Relaxed structures: PbSnSTe

A uniaxial stress strained PbSnSTe along [010]. Positive strain is tensile. Indices refer to the conventional cell of the ordered crystal (C2/m). The atoms and the rest of the lattice relaxed, so that the only stress is the imposed one.

PbSnSTe (C2/m), -1% uniaxial strain along [010], relaxed in PBE (VASP):
{"group": "C2/m", "cell": {"a": 14.585, "b": 4.347, "c": 7.632, "beta": 100.35}, "sites": [["Pb", "4i", 0.1389, 0.5, 0.3772], ["S", "4i", 0.2489, 0.5, 0.7641], ["Sn", "4i", 0.1372, 0, 0.8809], ["Te", "2b", 0, 0.5, 0], ["Te", "2c", 0, 0, 0.5]]}

PbSnSTe (C2/m), -0.5% uniaxial strain along [010], relaxed in PBE (VASP):
{"group": "C2/m", "cell": {"a": 14.553, "b": 4.369, "c": 7.622, "beta": 100.21}, "sites": [["Pb", "4i", 0.1389, 0.5, 0.3775], ["S", "4i", 0.249, 0.5, 0.7641], ["Sn", "4i", 0.1373, 0, 0.8812], ["Te", "2b", 0, 0.5, 0], ["Te", "2c", 0, 0, 0.5]]}

PbSnSTe (C2/m), +0.5% uniaxial strain along [010], relaxed in PBE (VASP):
{"group": "C2/m", "cell": {"a": 14.489, "b": 4.413, "c": 7.602, "beta": 99.95}, "sites": [["Pb", "4i", 0.139, 0.5, 0.3781], ["S", "4i", 0.2491, 0.5, 0.7641], ["Sn", "4i", 0.1374, 0, 0.882], ["Te", "2b", 0, 0.5, 0], ["Te", "2c", 0, 0, 0.5]]}

PbSnSTe (C2/m), +1% uniaxial strain along [010], relaxed in PBE (VASP):
{"group": "C2/m", "cell": {"a": 14.457, "b": 4.435, "c": 7.592, "beta": 99.82}, "sites": [["Pb", "4i", 0.139, 0.5, 0.3784], ["S", "4i", 0.2492, 0.5, 0.764], ["Sn", "4i", 0.1374, 0, 0.8824], ["Te", "2b", 0, 0.5, 0], ["Te", "2c", 0, 0, 0.5]]}

PbSnSTe (C2/m), +1% uniaxial strain along [010], other dimensions held, relaxed in PBE (VASP):
{"group": "C2/m", "cell": {"a": 14.521, "b": 4.435, "c": 7.611, "beta": 100.08}, "sites": [["Pb", "4i", 0.1388, 0.5, 0.3784], ["S", "4i", 0.2492, 0.5, 0.7639], ["Sn", "4i", 0.1374, 0, 0.8825], ["Te", "2b", 0, 0.5, 0], ["Te", "2c", 0, 0, 0.5]]}
